Relaxed structures: MgSnZnO3

In MgSnZnO3, every Mg atom was replaced by Ca, Cu or Cd. Each began in the structure of MgSnZnO3, and the atoms and the lattice relaxed within its symmetry.

MgSnZnO3 (P4mm), unstable to distortion according to a learned potential, relaxed in LDA (CP2K):
{"group": "P4mm", "cell": {"a": 3.854, "c": 12.237}, "sites": [["Mg", "1b", 0.5, 0.5, 0.6532], ["Mg", "1b", 0.5, 0.5, 0.9217], ["O", "2c", 0, 0.5, 0.3251], ["O", "2c", 0, 0.5, 0.6904], ["O", "2c", 0, 0.5, 0.9663], ["Sn", "1a", 0, 0, 0.0533], ["Sn", "1a", 0, 0, 0.4125], ["Zn", "1a", 0, 0, 0.7161], ["Zn", "1b", 0.5, 0.5, 0.2797]]}

CaSnZnO3 (P4mm), unstable to distortion according to a learned potential, relaxed in LDA (CP2K):
{"group": "P4mm", "cell": {"a": 3.869, "c": 11.824}, "sites": [["Ca", "1b", 0.5, 0.5, 0.6173], ["Ca", "1b", 0.5, 0.5, 0.8854], ["O", "2c", 0, 0.5, 0.3227], ["O", "2c", 0, 0.5, 0.7137], ["O", "2c", 0, 0.5, 0.9809], ["Sn", "1a", 0, 0, 0.0613], ["Sn", "1a", 0, 0, 0.4045], ["Zn", "1a", 0, 0, 0.7354], ["Zn", "1b", 0.5, 0.5, 0.2615]]}

CdSnZnO3 (P4mm), unstable to distortion according to a learned potential, relaxed in LDA (CP2K):
{"group": "P4mm", "cell": {"a": 3.871, "c": 11.682}, "sites": [["Cd", "1b", 0.5, 0.5, 0.6142], ["Cd", "1b", 0.5, 0.5, 0.8813], ["O", "2c", 0, 0.5, 0.3273], ["O", "2c", 0, 0.5, 0.7076], ["O", "2c", 0, 0.5, 0.975], ["Sn", "1a", 0, 0, 0.0599], ["Sn", "1a", 0, 0, 0.4144], ["Zn", "1a", 0, 0, 0.7373], ["Zn", "1b", 0.5, 0.5, 0.273]]}

CdSnZnO3 (P4mm), held on the lattice of MgSnZnO3, relaxed in rev-vdW-DF2 (VASP):
{"group": "P4mm", "cell": {"a": 3.923, "c": 12.75}, "sites": [["Cd", "1b", 0.5, 0.5, 0.626], ["Cd", "1b", 0.5, 0.5, 0.8818], ["O", "2c", 0, 0.5, 0.3285], ["O", "2c", 0, 0.5, 0.7111], ["O", "2c", 0, 0.5, 0.9672], ["Sn", "1a", 0, 0, 0.0479], ["Sn", "1a", 0, 0, 0.4109], ["Zn", "1a", 0, 0, 0.7403], ["Zn", "1b", 0.5, 0.5, 0.2793]]}

CdSnZnO3 (P4mm), held on the lattice of MgSnZnO3, relaxed in LDA (CP2K):
{"group": "P4mm", "cell": {"a": 3.85, "c": 12.232}, "sites": [["Cd", "1b", 0.5, 0.5, 0.6198], ["Cd", "1b", 0.5, 0.5, 0.8797], ["O", "2c", 0, 0.5, 0.3291], ["O", "2c", 0, 0.5, 0.7103], ["O", "2c", 0, 0.5, 0.97], ["Sn", "1a", 0, 0, 0.0525], ["Sn", "1a", 0, 0, 0.4133], ["Zn", "1a", 0, 0, 0.7399], ["Zn", "1b", 0.5, 0.5, 0.2763]]}
